Relaxed structures: MgPt7Sb2P2

In MgPt7Sb2P2, one Sb atom in 8 was replaced by Ge, Sn or Bi. All runs used one cell of 48 atoms, in which the atoms and the lattice relaxed.

MgPt7Sb2P2 (C2/m), relaxed in r2SCAN:
{"group": "C2/m", "cell": {"a": 5.487, "b": 5.487, "c": 14.797, "beta": 100.63}, "sites": [["Mg", "2a", 0, 0, 0], ["P", "4i", 0.1157, 0.5, 0.2329], ["Pt", "2b", 0, 0.5, 0], ["Pt", "4i", 0.1962, 0.5, 0.3922], ["Pt", "8j", 0.179, 0.25, 0.8569], ["Sb", "4i", 0.2104, 0, 0.4217]]}

MgPt7Sb2P2 (C2/m), relaxed in PBEsol:
{"group": "C2/m", "cell": {"a": 5.458, "b": 5.458, "c": 14.751, "beta": 100.62}, "sites": [["Mg", "2a", 0, 0, 0], ["P", "4i", 0.1159, 0.5, 0.2331], ["Pt", "2b", 0, 0.5, 0], ["Pt", "4i", 0.196, 0.5, 0.3919], ["Pt", "8j", 0.1791, 0.25, 0.8573], ["Sb", "4i", 0.2105, 0, 0.4219]]}

MgPt7Sb2P2 (C2/m), relaxed in HSE06:
{"group": "C2/m", "cell": {"a": 5.46, "b": 5.459, "c": 14.814, "beta": 100.58}, "sites": [["Mg", "2a", 0, 0, 0], ["P", "4i", 0.1157, 0.5, 0.2326], ["Pt", "2b", 0, 0.5, 0], ["Pt", "4i", 0.1961, 0.5, 0.3921], ["Pt", "8j", 0.1787, 0.25, 0.8564], ["Sb", "4i", 0.2109, 0, 0.4228]]}

Ge substituting for Sb in MgPt7Sb2P2 (C2/m), 1 in 8, relaxed in r2SCAN:
48
Lattice="-0.0009 -7.7337 0.0024 7.7337 0.0009 -0.0024 -1.9382 -1.9382 14.5595" pbc="T T T"
Mg 0 -7.733 0.011
Mg 3.865 -7.732 0.001
Pt 1.927 -5.806 0.003
Pt 5.805 -5.805 0.001
Mg 0.001 -3.868 0.001
Pt 1.928 -1.927 0.001
Pt 5.805 -1.928 0
Pt 1.934 -7.733 2.107
Pt 5.8 -7.732 2.104
Pt 0 -5.799 2.107
Pt 3.867 -5.798 2.073
Pt 1.935 -3.865 2.073
Pt 5.801 -3.865 2.072
Pt 0.001 -1.932 2.104
Pt 3.868 -1.932 2.072
P 1.948 -5.784 3.402
P 5.786 -5.784 3.402
P 1.949 -1.947 3.402
P 5.788 -1.945 3.4
Pt 2.008 -5.724 5.718
Pt 5.719 -5.722 5.717
Pt 2.01 -2.014 5.717
Pt 5.719 -2.014 5.717
Sb 0.001 -7.731 6.108
Sb 3.867 -7.733 6.14
Sb 0 -3.866 6.14
Ge 3.868 -3.865 6.219
Sb 1.936 -5.796 8.408
Sb 5.786 -5.795 8.407
Sb 1.938 -1.947 8.407
Sb 5.787 -1.945 8.408
Pt -0.002 -7.735 8.82
Pt 3.863 -7.735 8.849
Pt -0.002 -3.87 8.849
Pt 3.863 -3.87 8.828
P -0.007 -7.74 11.151
P 3.859 -7.739 11.165
P -0.006 -3.874 11.165
P 3.86 -3.873 11.161
Pt 1.925 -7.739 12.473
Pt 5.795 -7.74 12.47
Pt -0.007 -5.808 12.473
Pt 3.86 -5.806 12.473
Pt 1.927 -3.873 12.473
Pt 5.793 -3.872 12.47
Pt -0.007 -1.938 12.47
Pt 3.861 -1.939 12.47
Mg 1.926 -5.806 14.552

Ge substituting for Sb in MgPt7Sb2P2 (C2/m), 1 in 8, relaxed in PBEsol:
48
Lattice="-0.0008 -7.6942 0.0027 7.6942 0.0008 -0.0027 -1.9288 -1.9288 14.5128" pbc="T T T"
Mg 0 -7.694 0.012
Mg 3.845 -7.693 0.002
Pt 1.917 -5.776 0.003
Pt 5.776 -5.775 0
Mg 0.001 -3.848 0.002
Pt 1.918 -1.918 0
Pt 5.775 -1.918 0
Pt 1.924 -7.693 2.096
Pt 5.771 -7.693 2.093
Pt 0 -5.769 2.096
Pt 3.848 -5.769 2.061
Pt 1.924 -3.846 2.061
Pt 5.771 -3.845 2.059
Pt 0.001 -1.923 2.093
Pt 3.848 -1.922 2.059
P 1.939 -5.755 3.395
P 5.757 -5.754 3.395
P 1.939 -1.937 3.395
P 5.758 -1.935 3.393
Pt 2.005 -5.688 5.696
Pt 5.684 -5.686 5.695
Pt 2.007 -2.01 5.695
Pt 5.683 -2.01 5.694
Sb 0 -7.694 6.083
Sb 3.847 -7.694 6.122
Sb 0 -3.847 6.122
Ge 3.846 -3.847 6.203
Sb 1.924 -5.769 8.38
Sb 5.759 -5.767 8.379
Sb 1.927 -1.935 8.379
Sb 5.759 -1.934 8.379
Pt -0.003 -7.697 8.796
Pt 3.843 -7.696 8.825
Pt -0.002 -3.85 8.825
Pt 3.842 -3.851 8.806
P -0.007 -7.701 11.111
P 3.839 -7.7 11.125
P -0.007 -3.854 11.125
P 3.84 -3.854 11.121
Pt 1.915 -7.7 12.438
Pt 5.765 -7.7 12.435
Pt -0.007 -5.779 12.438
Pt 3.84 -5.776 12.439
Pt 1.917 -3.853 12.439
Pt 5.764 -3.853 12.436
Pt -0.007 -1.928 12.435
Pt 3.841 -1.93 12.436
Mg 1.917 -5.777 14.505

Ge substituting for Sb in MgPt7Sb2P2 (C2/m), 1 in 8, relaxed in HSE06:
48
Lattice="-0.001 -7.697 0.0008 7.697 0.001 -0.0008 -1.926 -1.926 14.5805" pbc="T T T"
Mg 0 -7.696 0.009
Mg 3.846 -7.694 0
Pt 1.918 -5.778 0.003
Pt 5.777 -5.776 0.001
Mg 0.002 -3.85 0
Pt 1.92 -1.919 0.001
Pt 5.776 -1.92 0.001
Pt 1.925 -7.697 2.115
Pt 5.772 -7.696 2.112
Pt -0.001 -5.771 2.115
Pt 3.849 -5.77 2.082
Pt 1.925 -3.847 2.082
Pt 5.773 -3.847 2.082
Pt 0 -1.924 2.112
Pt 3.849 -1.923 2.082
P 1.938 -5.758 3.4
P 5.758 -5.757 3.4
P 1.939 -1.938 3.4
P 5.76 -1.936 3.399
Pt 2.002 -5.694 5.723
Pt 5.691 -5.693 5.723
Pt 2.003 -2.005 5.723
Pt 5.692 -2.004 5.724
Sb 0.003 -7.693 6.13
Sb 3.849 -7.695 6.164
Sb 0.001 -3.847 6.164
Ge 3.85 -3.846 6.241
Sb 1.928 -5.768 8.403
Sb 5.761 -5.766 8.403
Sb 1.93 -1.935 8.403
Sb 5.764 -1.932 8.405
Pt 0.001 -7.695 8.834
Pt 3.847 -3.849 8.847
Pt 3.846 -7.696 8.864
Pt 0 -3.85 8.864
P -0.004 -7.7 11.173
P 3.845 -7.698 11.187
P -0.003 -3.851 11.187
P 3.845 -3.851 11.187
Pt 1.919 -7.699 12.485
Pt 5.77 -7.699 12.483
Pt -0.003 -5.777 12.485
Pt 3.844 -5.775 12.485
Pt 1.921 -3.852 12.485
Pt 5.77 -3.851 12.483
Pt -0.003 -1.926 12.483
Pt 3.845 -1.926 12.483
Mg 1.919 -5.777 14.572

Sn substituting for Sb in MgPt7Sb2P2 (C2/m), 1 in 8, relaxed in r2SCAN:
48
Lattice="-0.0007 -7.7527 0.0025 7.7527 0.0007 -0.0025 -1.943 -1.943 14.5715" pbc="T T T"
Mg 0.001 -7.751 0.005
Mg 3.874 -7.751 0.001
Pt 1.936 -5.816 0.002
Pt 5.816 -5.815 0.002
Mg 0.001 -3.878 0.001
Pt 1.937 -1.936 0.002
Pt 5.815 -1.937 0
Pt 1.94 -7.751 2.091
Pt 5.815 -7.751 2.088
Pt 0.001 -5.812 2.091
Pt 3.877 -5.812 2.078
Pt 1.94 -3.875 2.078
Pt 5.815 -3.875 2.077
Pt 0.001 -1.937 2.088
Pt 3.877 -1.937 2.077
P 1.944 -5.808 3.393
P 5.811 -5.809 3.392
P 1.943 -1.941 3.392
P 5.812 -1.94 3.389
Pt 1.94 -5.812 5.712
Pt 5.807 -5.809 5.71
Pt 1.943 -1.945 5.71
Pt 5.806 -1.946 5.708
Sb 3.876 -7.752 6.143
Sb 0 -3.876 6.143
Sn 3.875 -3.877 6.115
Sb 0 -7.752 6.156
Sb 1.939 -5.813 8.424
Sb 5.803 -5.811 8.422
Sb 5.802 -1.95 8.421
Sb 1.941 -1.949 8.422
Pt -0.003 -7.755 8.857
Pt 3.873 -7.754 8.855
Pt -0.002 -3.879 8.855
Pt 3.872 -3.88 8.882
P -0.006 -7.758 11.179
P 3.869 -7.758 11.179
P -0.006 -3.883 11.179
P 3.869 -3.883 11.202
Pt 1.931 -7.758 12.489
Pt 5.808 -7.758 12.486
Pt -0.006 -5.821 12.489
Pt 3.869 -5.823 12.493
Pt 1.929 -3.883 12.493
Pt 5.811 -3.882 12.489
Pt -0.006 -1.944 12.486
Pt 3.87 -1.941 12.489
Mg 1.931 -5.821 14.57

Sn substituting for Sb in MgPt7Sb2P2 (C2/m), 1 in 8, relaxed in PBEsol:
48
Lattice="-0.0007 -7.713 0.0025 7.713 0.0007 -0.0025 -1.9331 -1.9331 14.5255" pbc="T T T"
Mg 0.001 -7.712 0.005
Mg 3.855 -7.711 0.002
Pt 1.926 -5.786 0.002
Pt 5.786 -5.785 0.002
Mg 0.001 -3.858 0.002
Mg 3.855 -3.858 -0.001
Pt 1.927 -1.927 0.002
Pt 5.786 -1.927 0
Pt 1.929 -7.712 2.079
Pt 5.785 -7.711 2.076
Pt 0 -5.783 2.079
Pt 3.857 -5.783 2.067
Pt 1.929 -3.855 2.067
Pt 5.785 -3.855 2.066
Pt 0.001 -1.928 2.076
Pt 3.857 -1.927 2.066
P 1.933 -5.779 3.386
P 5.782 -5.779 3.385
P 1.933 -1.931 3.385
P 5.782 -1.93 3.382
Pt 1.929 -5.783 5.691
Pt 5.779 -5.78 5.689
Pt 1.932 -1.933 5.689
Pt 5.778 -1.935 5.687
Sb -0.001 -7.714 6.136
Sb 3.857 -7.712 6.127
Sb 0 -3.856 6.127
Sn 3.854 -3.858 6.097
Sb 1.928 -5.784 8.396
Sb 5.775 -5.782 8.393
Sb 1.931 -1.937 8.393
Sb 5.773 -1.939 8.392
Pt -0.004 -7.716 8.834
Pt 3.854 -7.714 8.832
Pt -0.002 -3.859 8.832
Pt 3.852 -3.861 8.855
P -0.006 -7.718 11.14
P 3.849 -7.718 11.141
P -0.006 -3.863 11.141
P 3.849 -3.863 11.159
Pt 1.922 -7.718 12.455
Pt 5.779 -7.718 12.452
Pt -0.006 -5.791 12.455
Pt 3.85 -5.792 12.458
Pt 1.92 -3.863 12.458
Pt 5.781 -3.861 12.455
Pt -0.006 -1.933 12.452
Pt 3.851 -1.931 12.455

Sn substituting for Sb in MgPt7Sb2P2 (C2/m), 1 in 8, relaxed in HSE06:
48
Lattice="-0.0012 -7.7154 0.0005 7.7154 0.0012 -0.0005 -1.93 -1.93 14.5952" pbc="T T T"
Mg 0.001 -7.713 0.003
Mg 3.854 -7.713 0
Pt 1.927 -5.787 0.002
Pt 5.787 -5.787 0.002
Mg 0.002 -3.86 0
Pt 1.927 -1.927 0.002
Pt 5.787 -1.927 0.001
Pt 1.93 -7.715 2.1
Pt 5.785 -7.714 2.097
Pt -0.001 -5.784 2.1
Pt 3.858 -5.785 2.086
Pt 1.93 -3.856 2.086
Pt 5.786 -3.856 2.085
Pt 0 -1.929 2.097
Pt 3.858 -1.928 2.085
P 1.934 -5.78 3.391
P 5.781 -5.781 3.392
P 1.933 -1.933 3.392
P 5.782 -1.932 3.388
Pt 1.932 -5.782 5.716
Pt 5.779 -5.78 5.715
Pt 1.935 -1.935 5.715
Pt 5.779 -1.935 5.715
Sn 3.857 -3.857 6.144
Sb 0.001 -7.714 6.187
Sb 3.859 -7.713 6.166
Sb 0.001 -3.856 6.166
Sb 1.929 -5.785 8.42
Sb 5.78 -5.783 8.417
Sb 1.931 -1.934 8.417
Sb 5.779 -1.935 8.418
Pt -0.001 -7.715 8.878
Pt 3.857 -7.714 8.87
Pt 0.001 -3.858 8.87
Pt 3.856 -3.858 8.905
P -0.002 -7.716 11.206
P 3.855 -7.715 11.202
P -0.001 -3.86 11.202
P 3.854 -3.86 11.231
Pt 1.927 -7.717 12.505
Pt 5.784 -7.716 12.502
Pt -0.003 -5.788 12.505
Pt 3.855 -5.791 12.508
Pt 1.924 -3.86 12.508
Pt 5.788 -3.858 12.504
Pt -0.001 -1.931 12.502
Pt 3.856 -1.927 12.504
Mg 1.925 -5.789 14.592

Bi substituting for Sb in MgPt7Sb2P2 (C2/m), 1 in 8, relaxed in r2SCAN:
48
Lattice="-0.0004 -7.775 0.0022 7.775 0.0004 -0.0022 -1.948 -1.948 14.5437" pbc="T T T"
Pt 1.947 -5.828 0.002
Pt 5.827 -5.827 0.002
Mg 0 -3.888 0.001
Mg 3.887 -3.888 0.004
Pt 1.948 -1.947 0.002
Pt 5.827 -1.948 0.001
Mg 3.887 0.001 -0.002
Pt 1.945 -7.773 2.07
Pt 5.832 -7.773 2.069
Pt 0.001 -5.83 2.07
Pt 3.888 -5.829 2.089
Pt 1.945 -3.886 2.089
Pt 5.832 -3.886 2.087
Pt 0.001 -1.943 2.069
Pt 3.888 -1.943 2.087
P 1.936 -5.839 3.381
P 5.842 -5.839 3.379
P 1.936 -1.932 3.379
P 5.842 -1.933 3.377
Pt 1.891 -5.884 5.694
Pt 5.88 -5.884 5.692
Pt 1.89 -1.895 5.692
Pt 5.881 -1.894 5.691
Sb 3.887 -7.775 6.135
Sb 0 -3.888 6.135
Bi 3.887 -3.887 6.066
Sb 0 -7.775 6.165
Sb 1.943 -5.832 8.412
Sb 5.823 -5.832 8.41
Sb 1.943 -1.952 8.41
Sb 5.824 -1.951 8.408
Pt 3.885 -7.778 8.842
Pt -0.003 -3.89 8.842
Pt -0.003 -7.777 8.856
Pt 3.886 -3.889 8.867
P -0.006 -7.781 11.169
P 3.881 -7.781 11.162
P -0.006 -3.893 11.162
P 3.882 -3.893 11.173
Pt 1.939 -7.78 12.467
Pt 5.825 -7.78 12.467
Pt -0.005 -5.836 12.467
Pt 3.881 -5.838 12.468
Pt 1.937 -3.893 12.468
Pt 5.827 -3.892 12.468
Pt -0.006 -1.95 12.467
Pt 3.882 -1.948 12.468
Mg -1.948 -1.948 14.539

Bi substituting for Sb in MgPt7Sb2P2 (C2/m), 1 in 8, relaxed in PBEsol:
48
Lattice="-0.0003 -7.7334 0.0022 7.7334 0.0003 -0.0022 -1.9376 -1.9376 14.502" pbc="T T T"
Pt 1.937 -5.796 0.002
Pt 5.796 -5.796 0.002
Mg 0 -3.867 0.001
Mg 3.866 -3.867 0.004
Pt 1.937 -1.937 0.002
Pt 5.796 -1.937 0.001
Mg 3.866 0 -0.001
Pt 1.934 -7.732 2.059
Pt 5.8 -7.732 2.057
Pt 0.001 -5.799 2.059
Pt 3.867 -5.799 2.077
Pt 1.934 -3.866 2.077
Pt 5.801 -3.866 2.076
Pt 0.001 -1.933 2.057
Pt 3.867 -1.932 2.076
P 1.925 -5.808 3.375
P 5.811 -5.808 3.374
P 1.925 -1.922 3.374
P 5.81 -1.923 3.372
Pt 1.88 -5.853 5.674
Pt 5.85 -5.854 5.673
Pt 1.879 -1.883 5.673
Pt 5.851 -1.882 5.671
Bi 3.866 -3.867 6.05
Sb 3.866 -7.734 6.118
Sb -0.001 -3.867 6.118
Sb 0 -7.733 6.153
Sb 1.934 -5.799 8.386
Sb 5.792 -5.8 8.383
Sb 1.933 -1.941 8.383
Sb 5.793 -1.94 8.382
Pt -0.003 -7.736 8.836
Pt 3.864 -7.737 8.82
Pt -0.003 -3.869 8.82
Pt 3.865 -3.868 8.844
P -0.006 -7.739 11.134
P 3.861 -7.739 11.125
P -0.006 -3.872 11.125
P 3.861 -3.872 11.137
Pt 1.929 -7.738 12.436
Pt 5.794 -7.738 12.436
Pt -0.005 -5.804 12.436
Pt 3.861 -5.806 12.437
Pt 1.927 -3.872 12.437
Pt 5.796 -3.872 12.437
Pt -0.005 -1.939 12.436
Pt 3.862 -1.937 12.437
Mg -1.937 -1.937 14.497

Bi substituting for Sb in MgPt7Sb2P2 (C2/m), 1 in 8, relaxed in HSE06:
48
Lattice="-0.0004 -7.7366 0.0019 7.7366 0.0004 -0.0019 -1.9378 -1.9378 14.5658" pbc="T T T"
Mg 3.868 -7.735 0
Pt 1.937 -5.799 0.002
Pt 5.799 -5.797 0.003
Mg 0.001 -3.868 0
Mg 3.867 -3.869 0.005
Pt 1.939 -1.937 0.003
Pt 5.797 -1.939 0.001
Pt 1.935 -7.735 2.078
Pt 5.803 -7.735 2.077
Pt 0.001 -5.801 2.078
Pt 3.869 -5.801 2.099
Pt 1.936 -3.867 2.099
Pt 5.803 -3.867 2.097
Pt 0.001 -1.933 2.077
Pt 3.869 -1.933 2.097
P 1.926 -5.811 3.381
P 5.814 -5.811 3.38
P 1.925 -1.922 3.38
P 5.813 -1.923 3.377
Pt 1.881 -5.856 5.701
Pt 5.853 -5.857 5.699
Pt 1.879 -1.883 5.699
Pt 5.855 -1.881 5.697
Bi 3.869 -3.867 6.091
Sb 0.001 -7.735 6.196
Sb 3.868 -7.736 6.16
Sb 0 -3.868 6.16
Sb 1.934 -5.802 8.407
Sb 5.794 -5.803 8.405
Sb 1.933 -1.943 8.405
Sb 5.795 -1.941 8.403
Pt -0.003 -7.739 8.873
Pt 3.866 -7.74 8.857
Pt -0.004 -3.87 8.857
Pt 3.867 -3.869 8.882
P -0.006 -7.742 11.192
P 3.863 -7.742 11.184
P -0.006 -3.873 11.184
P 3.863 -3.873 11.196
Pt 1.93 -7.741 12.48
Pt 5.796 -7.742 12.48
Pt -0.005 -5.806 12.48
Pt 3.863 -5.808 12.48
Pt 1.928 -3.873 12.48
Pt 5.799 -3.873 12.481
Pt -0.005 -1.94 12.48
Pt 3.864 -1.937 12.481
Mg 5.799 -1.938 14.559
